RuIr2NiAl4 (R-3m)

The starting structure is that of IrRhAl2 (Fm-3m), with Rh replaced by equal parts of Ru and Ni in one ordered arrangement.

Our DFT code relaxed the cell in PBEsol, with our DFT code's soft PAW datasets, plane waves to 420 eV, Gaussian smearing of 0.1 eV. A copy was also relaxed with the machine-learned potential PET-OMat-S.

Computing times, on virtual CPUs of a shared Intel Xeon (Granite Rapids) server
Method | k-points | One run
PBEsol (our DFT code) | 10×10×10 | 32 s on 4 CPUs
LAK (VASP) | 10×10×10 | not given
PET-OMat-S | n/a | under 1 s on 1 CPU
One run is the wall time to compute the 8-atom cell from scratch, at fixed geometry with those k-points, plus any analysis of its bands, orbitals and charges, which differs between methods.

The density of states is a broadened average over interpolated bands, and can be 20% or more from the value at the Fermi level itself. The orbitals' densities at the program's own Fermi level add up to more than the PBEsol density of states. Two such values in three are over 10% too low, and some by half. The properties listed below are for a state with no moment on Ni.

data_RuIr2NiAl4
_symmetry_space_group_name_H-M 'R-3m'
_symmetry_Int_Tables_number 166
_cell_length_a 4.189
_cell_length_b 4.189
_cell_length_c 20.451
_cell_angle_alpha 90
_cell_angle_beta 90
_cell_angle_gamma 120
loop_
_atom_site_label
_atom_site_fract_x
_atom_site_fract_y
_atom_site_fract_z
Al1 0 0 0.375
Al2 0 0 0.1245
Ni1 0 0 0
Ru1 0 0 0.5
Ir1 0 0 0.2519

At 0 K, PET-OMat-S finds no imaginary vibration in a supercell of 32 atoms.

Formation energy (eV/atom): PBEsol gives −0.819, PET-OMat-S gives −0.838
Bulk modulus (GPa): PET-OMat-S gives 201
Density of states within 0.4 eV of E_F (states/eV per atom): PBEsol gives 0.38